Crystal record: Mg2HgZn3S6 (P3m1)

Mg2HgZn3S6 was built from Mg2CdZn3S6 (P3m1; itself made from ZnS by substitution) by replacing Cd by Hg.

Method
Structure relaxed by r2SCAN in the program VASP. Also run on that structure: the hybrid HSE06@PBE (GPAW). Relaxed separately: LDA (VASP).

Computing times, on virtual CPUs of a shared server
Method | k-points | One run
r2SCAN (VASP) | 8×8×2 | not given
r2SCAN (GPAW) | 8×8×2 | 11 min on 8 CPUs
LDA (VASP) | 8×8×2 | not given
TPSS (Quantum ESPRESSO) | 8×8×2 | not given
HSE06@PBE (GPAW) | 5×5×1 | 2.3 min on 4 CPUs
One run is the wall time to compute the 12-atom cell from scratch, at fixed geometry with those k-points, plus any analysis of its bands, orbitals and charges, which differs between methods.

Spin-orbit coupling is left out of the properties listed below, though the crystal holds Hg. The formation energy's elemental references include the S8 molecule.

Structure
The crystal is trigonal (P3m1). Its primitive cell in fractional coordinates:
a, b, c = 3.925, 3.925, 19.397 Å; α, β, γ = 90°, 90°, 120°
Mg 0.6667 0.3333 0.1717
Mg 0.3333 0.6667 0.6578
S 0.6667 0.3333 0.0456
S 0.3333 0.6667 0.5315
S 0.3333 0.6667 0.2151
S 0.6667 0.3333 0.7004
S 0 0 0.3727
S 0 0 0.888
Zn 0.3333 0.6667 0.3354
Zn 0 0 0.493
Zn 0 0 0.0079
Hg 0.6667 0.3333 0.8308

Mg has 4 S at 2.41 to 2.45 Å; Zn has 4 S at 2.33 to 2.39 Å; Hg has 4 S at 2.52 to 2.53 Å.

Properties
Property | r2SCAN | HSE06@PBE | LDA
Band gap (eV) | 1.55 | 2.08 | 1.06
Formation energy (eV/atom) | −1.048 | n/a | −0.964
Volume per atom (Å³) | 21.57 | n/a | 20.69
Harmonic-mean electron mass (m_e) | 0.223 | n/a | 0.169
Harmonic-mean hole mass (m_e) | 0.60 | n/a | 0.51

In r2SCAN the gap is direct; the valence edge is mainly S p; the conduction edge is mainly S s and Hg s.

Stability
At 0 K, the machine-learned potential PET-OMat-S+D3(BJ) finds no imaginary vibration in a supercell of 48 atoms.